Relaxed structures: Al3GaN4

The amount of Si in Al3GaN4 was varied, by putting it in place of one Ga atom (site 1 of 2) in cells of 48 and 32 atoms. In each cell the atoms and the lattice relaxed.

Si substituting for Ga (site 1 of 2) in Al3GaN4 (P3m1), 16.7% Si, relaxed in PBE (VASP):
{"group": "P31m", "cell": {"a": 5.458, "c": 20.315}, "sites": [["Al", "1a", 0, 0, 0.125], ["Al", "1a", 0, 0, 0.3779], ["Al", "1a", 0, 0, 0.6233], ["Al", "2b", "1/3", "2/3", 0.1234], ["Al", "2b", "1/3", "2/3", 0.3778], ["Al", "2b", "1/3", "2/3", 0.6252], ["Al", "3c", 0, 0.6661, 0.5011], ["Al", "3c", 0, 0.6664, 0.748], ["Al", "3c", 0, 0.6714, 0.0008], ["Ga", "2b", "1/3", "2/3", 0.873], ["Ga", "3c", 0, 0.6661, 0.2505], ["N", "1a", 0, 0, 0.0311], ["N", "1a", 0, 0, 0.2837], ["N", "1a", 0, 0, 0.5301], ["N", "1a", 0, 0, 0.7846], ["N", "2b", "1/3", "2/3", 0.0277], ["N", "2b", "1/3", "2/3", 0.2839], ["N", "2b", "1/3", "2/3", 0.5312], ["N", "2b", "1/3", "2/3", 0.775], ["N", "3c", 0, 0.6655, 0.1518], ["N", "3c", 0, 0.6664, 0.4073], ["N", "3c", 0, 0.6702, 0.6544], ["N", "3c", 0, 0.6967, 0.9047], ["Si", "1a", 0, 0, 0.874]]}

Si substituting for Ga (site 1 of 2) in Al3GaN4 (P3m1), 25% Si, spin-polarized, relaxed in PBE (VASP):
32
Lattice="3.1503 0 0 -1.5751 2.7282 0 0 0 40.4644" pbc="T T T"
Al 1.575 0.909 0.066
N 1.575 0.909 2.062
Si 0 0 2.553
N 0 0 4.366
Al 1.575 0.909 4.999
N 1.575 0.909 6.893
Al 0 0 7.518
N 0 0 9.413
Al 1.575 0.909 10.03
N 1.575 0.909 11.928
Al 0 0 12.538
N 0 0 14.438
Ga 1.575 0.909 15.129
N 1.575 0.909 17.11
Al 0 0 17.701
N 0 0 19.608
Al 1.575 0.909 20.206
N 1.575 0.909 22.114
Ga 0 0 22.794
N 0 0 24.784
Al 1.575 0.909 25.364
N 1.575 0.909 27.278
Al 0 0 27.866
N 0 0 29.78
Al 1.575 0.909 30.367
N 1.575 0.909 32.282
Al 0 0 32.865
N 0 0 34.784
Ga 1.575 0.909 35.45
N 1.575 0.909 37.459
Al 0 0 38.018
N 0 0 39.956
